MgMn7O8 (Cm)

The starting structure is that of MgZn7O8 (P3m1), with Zn replaced by Mn.

Method
VASP relaxed the atoms and the lattice in PBE+U, with PBE PAW potentials (O, Mg, Mn_pv), a 520 eV cutoff, Gaussian smearing of 0.05 eV, U = 3.9 eV on Mn d and 4×4×4 k-points along the computed cell's own vectors. r2SCAN was run once at that geometry, with no U, from the same starting spins. The spins are collinear and spin–orbit coupling is left out, so no moment has an orbital part. An atom's moment is the part within a sphere round it, so the atoms' moments needn't add up to the cell's. In a test, such moments on V to Ni lay typically 0.2 to 0.4 μB from measured ordered moments. In a test, a search of spin orders like the one below ended with antiparallel spins for three in four known antiferromagnets, and with parallel ones for seven in eight ferromagnets.

Computing times, on virtual CPUs of a shared server
Method | k-points | Work | Runs | Total CPU time
PBE+U (VASP) | 4×4×4 | 1 cell of 16 atoms, relaxed | 7 | 82 min
r2SCAN (VASP) | 4×4×4 | 1 cell of 16 atoms, fixed geometry | 1 | 38 min
A total includes any relaxation, mostly from another method's geometry, and further runs for band edges, spin states, other properties or references, whose cells and meshes can differ.

The PBE+U formation energy is against the pure elements, each relaxed by the same method but with no U on Mn. It includes the fitted corrections of Wang et al. (2021) that the Materials Project uses: −0.687 eV for each O and −1.668 eV for each Mn. In a test on known compounds, such values lay typically 0.05 eV per atom from measured enthalpies, and over 0.18 in one case of ten. It doesn't show whether the crystal is stable against other compounds.

Results
Net spin moment of the 16-atom cell: PBE+U gives 5.00 μB, r2SCAN gives 5.00 μB
Formation energy: PBE+U gives −2.095 eV/atom
Volume: PBE+U gives 13.71 Å³ per atom

In PBE+U the state given has antiparallel spins that don't cancel, and a gap at the computed k-points. Its spins started with sizes of 5 μB on Mn. The crystal was first relaxed from a start with parallel spins, and two other patterns of signs were then tried at that geometry. The lower lay 94 meV per atom of Mn below the first state, so it was relaxed in its turn and is the one given. The first had parallel spins, with a net moment of 35.00 μB for this cell. An order that wasn't tried may lie lower. The relaxation kept the symmetry of the atoms and their starting spins. Any distortions of under 0.02 Å were then averaged out. The crystal started in the space group P3m1 and ended in Cm. That change may belong to this one state at 0 K, and need not be seen in a sample.

Structure
The crystal is monoclinic, Cm (No. 8), with a = 11.719 Å, b = 6.889 Å, c = 5.433 Å, β = 90.2°. These and the sites are of the conventional cell, and the computed one has 16 atoms.

Element | Site | Position | Spin moment in PBE+U (μB) | Spin moment in r2SCAN (μB)
O | 2a | 0.9989, 0, 0.1340 | 0.02 | 0.04
O | 2a | 0.3359, 0, 0.6173 | 0.00 | 0.00
O | 2a | 0.4982, 0, 0.1192 | 0.00 | −0.01
O | 4b | 0.2480, 0.2514, 0.1180 | 0.01 | 0.01
O | 4b | 0.0819, 0.2402, 0.6143 | 0.03 | 0.05
O | 2a | 0.8405, 0, 0.6167 | 0.02 | 0.04
Mg | 2a | 0.0018, 0, 0.5008 | 0.00 | 0.00
Mn | 4b | 0.2528, 0.2509, 0.5029 | 4.55 | 4.42
Mn | 4b | 0.0792, 0.2489, 0.0015 | 4.54 | 4.41
Mn | 2a | 0.8328, 0, 0.0007 | −4.53 | −4.39
Mn | 2a | 0.5056, 0, 0.5044 | −4.53 | −4.39
Mn | 2a | 0.3295, 0, 0.0016 | −4.53 | −4.39